Crystal record: Au3CuIn (Pmmn)

The starting structure is a calculated one from the Alexandria database (agm003713145).

r2SCAN: meta-GGA DFT (our DFT code), gave the structure
PBEsol: plane-wave DFT (our DFT code), relaxed for itself
PET-MAD-S 1.6: machine-learned potential, relaxed for itself

Computing times, on virtual CPUs of a shared AMD EPYC server
Method | k-points | One run
r2SCAN (our DFT code) | 7×5×4 | 71 s on 1 CPU
r2SCAN (VASP) | 7×5×4 | not given
PBEsol (our DFT code) | 7×5×4 | 52 s on 1 CPU
MS-B86bl (VASP) | 7×5×4 | not given
r2SCAN+SOC (our DFT code) | 7×5×4 | 86 s on 2 CPUs
HSE06 (our DFT code) | 7×5×4 | 1.8 min on 6 CPUs
HISS (our DFT code) | 7×5×4 | 90 s on 6 CPUs
PET-MAD-S 1.6 | n/a | under 1 s on 1 CPU
One run is the wall time to compute the 10-atom cell from scratch, at fixed geometry with those k-points, plus any analysis of its bands, orbitals and charges, which differs between methods.

The density of states is a broadened average over interpolated bands, and can be 20% or more from the value at the Fermi level itself.

The crystal is orthorhombic (Pmmn). Its primitive cell in POSCAR format:
Au3CuIn
1.0
4.186 0 0
0 5.5575 0
0 0 7.8967
Cu In Au
2 2 6
Direct
0 0 0.1287
0.5 0.5 0.8713
0 0.5 0.436
0.5 0 0.564
0 0.5 0.0663
0.5 0 0.9337
0 0.2501 0.7424
0.5 0.2499 0.2576
0 0.7499 0.7424
0.5 0.7501 0.2576

Method | Formation energy (eV/atom) | Volume per atom (Å³) | Density of states at E_F (states/eV per atom) | Highest phonon at Γ (cm⁻¹)
r2SCAN | −0.087 | 18.37 | 0.33 | n/a
PBEsol | −0.059 | 17.94 | 0.38 | 205
PET-MAD-S 1.6 | −0.067 | 18.45 | n/a | 190

It has no band gap in r2SCAN. It has none in HSE06 or HISS either.

At 0 K, PBEsol finds a vibration that is very soft or unstable.